Relaxed structures: Ba5Bi2P

In Ba5Bi2P, one Bi atom in 8 was replaced by Ge, Sb or Pb. All runs used one cell of 32 atoms, in which the atoms and the lattice relaxed.

Ba5Bi2P (P-1), relaxed in HSE06:
{"group": "P-1", "cell": {"a": 8.103, "b": 9.274, "c": 10.371, "alpha": 85.46, "beta": 67.01, "gamma": 90.0}, "sites": [["Ba", "2i", 0.0766, 0.2499, 0.9999], ["Ba", "2i", 0.1525, 0.8042, 0.5589], ["Ba", "2i", 0.274, 0.5742, 0.1892], ["Ba", "2i", 0.2887, 0.3042, 0.5591], ["Ba", "2i", 0.4631, 0.926, 0.8108], ["Bi", "2i", 0.1144, 0.9341, 0.2005], ["Bi", "2i", 0.3147, 0.566, 0.7998], ["P", "1f", 0.5, 0, 0.5], ["P", "1g", 0, 0.5, 0.5]]}

Ge substituting for Bi in Ba5Bi2P (P-1), 1 in 8, relaxed in r2SCAN:
32
Lattice="-9.5148 4.1047 -0.0359 0.7157 8.1763 -9.0795 0.7291 -8.2074 -9.1046" pbc="T T T"
Ba -2.991 0.636 -16.391
Ba 1.131 0.613 -15.648
Ba -4.158 4.694 -15.323
Ba -6.57 1.256 -14.189
Bi -0.819 -2.052 -14.042
P -3.583 2.095 -13.576
Ge -6.607 5.799 -13.063
Ba -0.733 3.282 -12.881
Ba -3.269 -0.517 -11.839
Ba 0.88 -0.353 -11.365
Ba -4.521 3.681 -10.882
Ba -6.997 7.342 -9.977
Bi -1.148 -6.59 -9.725
Ba -6.947 -1.427 -9.732
Bi -1.115 2.006 -9.519
P -3.964 -2.159 -9.157
P -4.191 6.227 -9.007
Bi -6.926 1.994 -8.76
Ba -1.092 -3.177 -8.466
Ba -1.166 5.443 -8.459
Bi -6.956 10.681 -8.412
Ba -3.607 0.486 -7.435
Ba -8.712 4.564 -7.021
Ba -4.736 4.619 -6.285
Bi -1.437 -1.605 -5.279
Ba -7.318 0.781 -5.278
P -4.452 1.944 -4.643
Bi -7.238 5.998 -4.084
Ba -1.472 2.673 -4.02
Ba -4.035 -0.643 -2.825
Ba -9.243 3.434 -2.391
Ba -5.128 3.454 -1.845

Ge substituting for Bi in Ba5Bi2P (P-1), 1 in 8, relaxed in PBEsol:
32
Lattice="-9.4109 3.9594 0.0187 0.7569 7.8802 -9.0542 0.7781 -7.9055 -9.0745" pbc="T T T"
Ba -2.78 0.566 -16.352
Ba 1.33 0.592 -15.711
Ba -4.028 4.545 -15.264
Bi -0.726 -1.836 -14.154
Ba -6.409 1.086 -14.21
P -3.501 1.959 -13.582
Ge -6.436 5.639 -13.001
Ba -0.641 2.967 -12.905
Ba -3.132 -0.565 -11.801
Ba -8.366 3.465 -11.413
Ba -4.386 3.425 -10.875
Ba -6.819 6.847 -9.859
Ba -6.834 -1.141 -9.675
Bi -1.065 1.688 -9.652
Bi -1.056 -6.201 -9.63
P -3.945 -1.993 -9.045
P -3.959 5.923 -9.036
Bi -6.791 2.191 -8.489
Ba -1.048 -2.824 -8.442
Ba -1.062 5.029 -8.409
Bi -6.823 10.169 -8.407
Ba -3.547 0.58 -7.316
Ba -8.741 4.551 -6.818
Ba -4.731 4.499 -6.276
Bi -1.447 -1.616 -5.166
Ba -7.209 0.908 -5.154
P -4.354 1.949 -4.524
Ba -1.449 2.749 -3.894
Bi -7.168 5.679 -3.901
Ba -3.974 -0.623 -2.792
Ba -9.217 3.339 -2.241
Ba -5.109 3.361 -1.745

Ge substituting for Bi in Ba5Bi2P (P-1), 1 in 8, relaxed in HSE06:
32
Lattice="-9.5393 4.0985 -0.0266 0.7269 8.1653 -9.0681 0.7406 -8.1932 -9.0903" pbc="T T T"
Ba -2.973 0.627 -16.357
Ba 1.175 0.631 -15.639
Ba -4.156 4.684 -15.303
Ba -6.564 1.266 -14.175
Bi -0.801 -2.03 -14.034
P -3.589 2.091 -13.551
Ge -6.612 5.774 -13.024
Ba -0.743 3.273 -12.852
Ba -3.265 -0.513 -11.826
Ba 0.888 -0.364 -11.345
Ba -4.536 3.678 -10.863
Ba -6.987 7.321 -9.948
Bi -1.133 -6.58 -9.701
Ba -6.939 -1.404 -9.728
Bi -1.106 1.993 -9.509
P -3.969 -2.148 -9.145
P -4.175 6.218 -8.993
Bi -6.948 2.005 -8.719
Ba -1.101 -3.171 -8.442
Ba -1.168 5.424 -8.446
Bi -6.962 10.671 -8.407
Ba -3.604 0.483 -7.416
Ba -8.76 4.553 -6.991
Ba -4.748 4.609 -6.281
Bi -1.443 -1.607 -5.265
Ba -7.308 0.771 -5.258
P -4.447 1.949 -4.631
Bi -7.264 5.985 -4.085
Ba -1.48 2.692 -3.999
Ba -4.022 -0.627 -2.805
Ba -9.271 3.417 -2.379
Ba -5.138 3.46 -1.842

Sb substituting for Bi in Ba5Bi2P (P-1), 1 in 8, relaxed in r2SCAN:
32
Lattice="-9.503 4.0641 0.0022 0.7597 8.119 -9.239 0.7645 -8.1254 -9.2439" pbc="T T T"
Ba -2.821 0.566 -16.671
Ba -8.157 4.696 -16.139
Ba -4.036 4.642 -15.641
Ba -6.524 1.08 -14.544
Bi -0.715 -1.769 -14.442
P -3.608 2.042 -13.857
Ba -0.678 2.991 -13.192
Sb -6.506 5.794 -13.214
Ba -3.204 -0.544 -12.051
Ba -8.538 3.486 -11.551
Ba -4.404 3.533 -11.055
Bi -1.094 -6.39 -9.863
Ba -6.897 -1.101 -9.902
Bi -1.094 1.778 -9.85
Ba -6.907 7.075 -9.944
P -3.969 -2.045 -9.246
P -3.999 6.102 -9.226
Bi -6.88 2.285 -8.654
Ba -1.077 5.15 -8.554
Bi -6.883 10.449 -8.624
Ba -1.064 -3.024 -8.548
Ba -3.582 0.554 -7.451
Ba -8.916 4.666 -6.94
Ba -4.783 4.607 -6.426
Ba -7.294 0.989 -5.318
Bi -1.48 -1.746 -5.231
P -4.393 2.012 -4.63
Ba -1.469 2.955 -3.96
Bi -7.259 5.843 -4.015
Ba -3.982 -0.568 -2.818
Ba -9.298 3.445 -2.322
Ba -5.156 3.498 -1.81

Sb substituting for Bi in Ba5Bi2P (P-1), 1 in 8, relaxed in PBEsol:
32
Lattice="-9.4231 3.9105 0.0468 0.7948 7.8076 -9.1688 0.8027 -7.8155 -9.175" pbc="T T T"
Ba -2.72 0.593 -16.536
Ba -8.007 4.565 -15.975
Ba -3.933 4.514 -15.488
Bi -0.647 -1.654 -14.369
Ba -6.398 1.074 -14.383
P -3.51 1.96 -13.731
Ba -0.613 2.827 -13.09
Sb -6.387 5.541 -13.07
Ba -3.115 -0.584 -11.947
Ba -8.406 3.283 -11.424
Ba -4.326 3.336 -10.941
Bi -1.04 -6.186 -9.79
Ba -6.796 -1.085 -9.795
Bi -1.042 1.665 -9.792
Ba -6.803 6.767 -9.835
P -3.906 -1.963 -9.148
P -3.929 5.865 -9.143
Ba -1.023 -2.854 -8.501
Bi -6.778 2.236 -8.508
Ba -1.035 4.996 -8.5
Bi -6.783 10.082 -8.496
Ba -3.512 0.589 -7.379
Ba -8.811 4.547 -6.839
Ba -4.715 4.488 -6.345
Bi -1.445 -1.654 -5.212
Ba -7.197 1.011 -5.214
P -4.32 1.94 -4.567
Ba -1.432 2.827 -3.911
Bi -7.176 5.572 -3.922
Ba -3.93 -0.603 -2.79
Ba -9.215 3.257 -2.256
Ba -5.108 3.311 -1.76

Sb substituting for Bi in Ba5Bi2P (P-1), 1 in 8, relaxed in HSE06:
32
Lattice="-9.5239 4.0551 0.0147 0.774 8.1018 -9.223 0.7788 -8.1062 -9.2261" pbc="T T T"
Ba -2.802 0.566 -16.628
Ba -8.158 4.702 -16.09
Ba -4.03 4.632 -15.609
Ba -6.506 1.077 -14.518
Bi -0.691 -1.76 -14.405
P -3.603 2.041 -13.823
Ba -0.682 2.994 -13.162
Sb -6.509 5.774 -13.168
Ba -3.19 -0.536 -12.019
Ba -8.547 3.481 -11.516
Ba -4.407 3.534 -11.03
Ba -6.88 -1.115 -9.869
Ba -6.893 7.067 -9.917
Bi -1.078 -6.392 -9.848
Bi -1.076 1.776 -9.833
P -3.955 -2.043 -9.223
P -3.996 6.09 -9.198
Bi -6.892 2.282 -8.638
Bi -6.891 10.448 -8.602
Ba -1.065 -3.03 -8.516
Ba -1.082 5.143 -8.528
Ba -3.57 0.549 -7.432
Ba -8.92 4.666 -6.92
Ba -4.791 4.593 -6.411
Ba -7.29 0.976 -5.314
Bi -1.466 -1.723 -5.219
P -4.401 2.004 -4.62
Ba -1.482 2.938 -3.952
Bi -7.274 5.824 -3.995
Ba -3.98 -0.563 -2.802
Ba -9.313 3.431 -2.307
Ba -5.164 3.494 -1.806

Pb substituting for Bi in Ba5Bi2P (P-1), 1 in 8, relaxed in r2SCAN:
32
Lattice="-9.5546 4.1145 -0.0296 0.7222 8.1896 -9.121 0.7349 -8.2367 -9.1599" pbc="T T T"
Ba -2.877 0.428 -16.599
Ba -8.181 4.523 -16.104
Ba -4.076 4.592 -15.499
Ba -6.595 0.892 -14.455
Bi -0.79 -1.806 -14.373
P -3.68 1.92 -13.826
Pb -6.576 6.02 -13.316
Ba -0.733 2.849 -13.126
Ba -3.283 -0.613 -11.964
Ba -8.524 3.474 -11.606
Ba -4.419 3.459 -11.035
Ba -7.004 -0.892 -9.813
Bi -1.159 1.56 -9.796
Ba -6.915 6.824 -9.829
Bi -1.126 -6.143 -9.569
P -3.892 6.044 -9.223
P -4.135 -1.989 -9.113
Bi -6.986 10.259 -8.715
Ba -1.143 -2.723 -8.524
Bi -6.936 2.494 -8.521
Ba -1.083 4.892 -8.417
Ba -3.704 0.601 -7.295
Ba 0.481 0.642 -6.765
Ba -4.817 4.699 -6.347
Bi -1.523 -1.87 -5.063
Ba -7.343 1.284 -5.146
P -4.367 2.148 -4.502
Bi -7.375 5.79 -3.873
Ba -1.468 3.133 -3.837
Ba -4.094 -0.563 -2.868
Ba -0.012 -0.477 -2.132
Ba -5.224 3.626 -1.716

Pb substituting for Bi in Ba5Bi2P (P-1), 1 in 8, relaxed in PBEsol:
32
Lattice="-9.4418 3.9792 0.0053 0.7483 7.9237 -9.062 0.7622 -7.9595 -9.0917" pbc="T T T"
Ba -2.76 0.467 -16.455
Ba -8.045 4.438 -15.946
Ba -3.976 4.462 -15.384
Bi -0.716 -1.759 -14.276
Ba -6.446 0.932 -14.291
P -3.558 1.859 -13.685
Pb -6.432 5.786 -13.149
Ba -0.668 2.805 -12.981
Ba -3.186 -0.646 -11.874
Ba -8.387 3.34 -11.484
Ba -4.315 3.323 -10.926
Ba -6.894 -0.885 -9.732
Bi -1.114 1.469 -9.716
Ba -6.794 6.59 -9.728
Bi -1.086 -5.967 -9.564
P -3.816 5.859 -9.123
P -4.072 -1.921 -9.044
Ba -1.105 -2.59 -8.478
Bi -6.844 9.954 -8.542
Bi -6.819 2.445 -8.444
Ba -1.037 4.762 -8.37
Ba -3.642 0.612 -7.234
Ba 0.515 0.659 -6.739
Ba -4.739 4.593 -6.28
Bi -1.499 -1.726 -5.081
Ba -7.253 1.257 -5.109
P -4.329 2.086 -4.468
Ba -1.447 2.943 -3.838
Bi -7.274 5.587 -3.824
Ba -4.01 -0.556 -2.81
Ba 0.015 -0.544 -2.117
Ba -5.166 3.459 -1.684

Pb substituting for Bi in Ba5Bi2P (P-1), 1 in 8, relaxed in HSE06:
32
Lattice="-9.5767 4.1062 -0.0191 0.7354 8.1766 -9.108 0.7452 -8.2236 -9.147" pbc="T T T"
Ba -2.854 0.423 -16.569
Ba -8.187 4.515 -16.076
Ba -4.068 4.581 -15.472
Bi -0.775 -1.797 -14.361
Ba -6.575 0.898 -14.428
P -3.663 1.918 -13.805
Pb -6.581 5.994 -13.29
Ba -0.724 2.84 -13.1
Ba -3.271 -0.608 -11.937
Ba -8.548 3.451 -11.572
Ba -4.422 3.462 -11.019
Ba -6.996 -0.888 -9.795
Bi -1.152 1.553 -9.773
Ba -6.909 6.817 -9.808
Bi -1.112 -6.145 -9.564
P -3.9 6.034 -9.203
P -4.13 -1.989 -9.095
Bi -6.993 10.244 -8.69
Ba -1.149 -2.732 -8.5
Bi -6.951 2.497 -8.503
Ba -1.093 4.886 -8.403
Ba -3.705 0.589 -7.274
Ba 0.494 0.657 -6.756
Ba -4.829 4.683 -6.337
Ba -7.347 1.277 -5.138
Bi -1.514 -1.857 -5.044
P -4.379 2.142 -4.49
Bi -7.389 5.783 -3.856
Ba -1.486 3.133 -3.829
Ba -4.097 -0.557 -2.853
Ba 0.01 -0.477 -2.133
Ba -5.241 3.624 -1.712
